Relaxed structures: KNa2CuO2

In KNa2CuO2, every K atom was replaced by Li, Rb or Tl. Each began in the structure of KNa2CuO2, and the atoms and the lattice relaxed within its symmetry.

KNa2CuO2 (I4mm), relaxed in PBEsol (VASP):
{"group": "I4mm", "cell": {"a": 4.379, "c": 10.541}, "sites": [["Cu", "2a", 0, 0, 0.5745], ["K", "2a", 0, 0, 0.0063], ["Na", "4b", 0, 0.5, 0.3003], ["O", "2a", 0, 0, 0.4047], ["O", "2a", 0, 0, 0.7441]]}

RbNa2CuO2 (I4mm), held on the lattice of KNa2CuO2, relaxed in PBEsol (VASP):
{"group": "I4mm", "cell": {"a": 4.379, "c": 10.541}, "sites": [["Cu", "2a", 0, 0, 0.5712], ["Na", "4b", 0, 0.5, 0.3005], ["O", "2a", 0, 0, 0.4008], ["O", "2a", 0, 0, 0.7405], ["Rb", "2a", 0, 0, 0.0165]]}
